Relaxed structures: AgGaO2

In AgGaO2, one O atom in 14 was replaced by H, Ge or Br. All runs used one cell of 28 atoms, in which the atoms and the lattice relaxed.

H substituting for O in AgGaO2 (R-3m), 1 in 14, relaxed in r2SCAN (VASP):
{"group": "R3", "cell": {"a": 7.935, "c": 18.863}, "sites": [["Ag", "3a", 0, 0, 0.0038], ["Ag", "9b", 0.0497, 0.8105, 0.6681], ["Ag", "9b", 0.1462, 0.4307, 0.9993], ["Ga", "3a", 0, 0, 0.4997], ["Ga", "9b", 0.0511, 0.7977, 0.1708], ["Ga", "9b", 0.1404, 0.4307, 0.4999], ["H", "3a", 0, 0, 0.095], ["O", "3a", 0, 0, 0.8882], ["O", "9b", 0.0447, 0.8066, 0.7808], ["O", "9b", 0.0555, 0.8168, 0.5553], ["O", "9b", 0.1441, 0.4267, 0.114], ["O", "9b", 0.1522, 0.4391, 0.8828]]}

H substituting for O in AgGaO2 (R-3m), 1 in 14, relaxed in PBEsol (VASP):
{"group": "R3", "cell": {"a": 7.927, "c": 18.705}, "sites": [["Ag", "3a", 0, 0, 0.004], ["Ag", "9b", 0.0504, 0.8106, 0.668], ["Ag", "9b", 0.1462, 0.4299, 0.9994], ["Ga", "3a", 0, 0, 0.4994], ["Ga", "9b", 0.0508, 0.7986, 0.1708], ["Ga", "9b", 0.1408, 0.4306, 0.4999], ["H", "3a", 0, 0, 0.0954], ["O", "3a", 0, 0, 0.8883], ["O", "9b", 0.0457, 0.8067, 0.78], ["O", "9b", 0.0548, 0.8163, 0.5557], ["O", "9b", 0.1437, 0.4263, 0.1132], ["O", "9b", 0.1514, 0.4383, 0.884]]}

Ge substituting for O in AgGaO2 (R-3m), 1 in 14, relaxed in r2SCAN (VASP):
{"group": "R3", "cell": {"a": 7.931, "c": 19.673}, "sites": [["Ag", "3a", 0, 0, 0.0283], ["Ag", "9b", 0.0566, 0.2462, 0.6631], ["Ag", "9b", 0.1438, 0.722, 0.9981], ["Ga", "3a", 0, 0, 0.4967], ["Ga", "9b", 0.0447, 0.2401, 0.1723], ["Ga", "9b", 0.1315, 0.7176, 0.487], ["Ge", "3a", 0, 0, 0.9145], ["O", "3a", 0, 0, 0.13], ["O", "9b", 0.0487, 0.2375, 0.7774], ["O", "9b", 0.0506, 0.2373, 0.5491], ["O", "9b", 0.1331, 0.7156, 0.8864], ["O", "9b", 0.1514, 0.7246, 0.11]]}

Ge substituting for O in AgGaO2 (R-3m), 1 in 14, relaxed in PBEsol (VASP):
{"group": "R3", "cell": {"a": 7.914, "c": 19.54}, "sites": [["Ag", "3a", 0, 0, 0.0284], ["Ag", "9b", 0.0576, 0.2476, 0.663], ["Ag", "9b", 0.1438, 0.7234, 0.9983], ["Ga", "3a", 0, 0, 0.497], ["Ga", "9b", 0.0452, 0.2403, 0.1733], ["Ga", "9b", 0.1319, 0.7174, 0.4857], ["Ge", "3a", 0, 0, 0.9139], ["O", "3a", 0, 0, 0.1306], ["O", "9b", 0.0487, 0.2384, 0.7761], ["O", "9b", 0.0515, 0.2383, 0.55], ["O", "9b", 0.1327, 0.7172, 0.8873], ["O", "9b", 0.1521, 0.7253, 0.1096]]}

Br substituting for O in AgGaO2 (R-3m), 1 in 14, relaxed in r2SCAN (VASP):
{"group": "R3", "cell": {"a": 7.998, "c": 19.527}, "sites": [["Ag", "3a", 0, 0, 0.0274], ["Ag", "9b", 0.0483, 0.2324, 0.6641], ["Ag", "9b", 0.1423, 0.7134, 0.9973], ["Br", "3a", 0, 0, 0.9093], ["Ga", "3a", 0, 0, 0.4968], ["Ga", "9b", 0.0405, 0.2384, 0.1725], ["Ga", "9b", 0.1255, 0.7199, 0.488], ["O", "3a", 0, 0, 0.1282], ["O", "9b", 0.0502, 0.2348, 0.781], ["O", "9b", 0.0507, 0.2351, 0.5484], ["O", "9b", 0.1317, 0.707, 0.8863], ["O", "9b", 0.1538, 0.7278, 0.1085]]}

Br substituting for O in AgGaO2 (R-3m), 1 in 14, relaxed in PBEsol (VASP):
{"group": "R3", "cell": {"a": 7.99, "c": 19.336}, "sites": [["Ag", "3a", 0, 0, 0.0267], ["Ag", "9b", 0.0491, 0.2334, 0.6641], ["Ag", "9b", 0.1426, 0.7145, 0.9976], ["Br", "3a", 0, 0, 0.9082], ["Ga", "3a", 0, 0, 0.4973], ["Ga", "9b", 0.0406, 0.2384, 0.1731], ["Ga", "9b", 0.1257, 0.7197, 0.4873], ["O", "3a", 0, 0, 0.1281], ["O", "9b", 0.05, 0.2356, 0.7795], ["O", "9b", 0.0508, 0.2356, 0.5496], ["O", "9b", 0.1316, 0.7078, 0.8871], ["O", "9b", 0.1545, 0.7281, 0.1082]]}
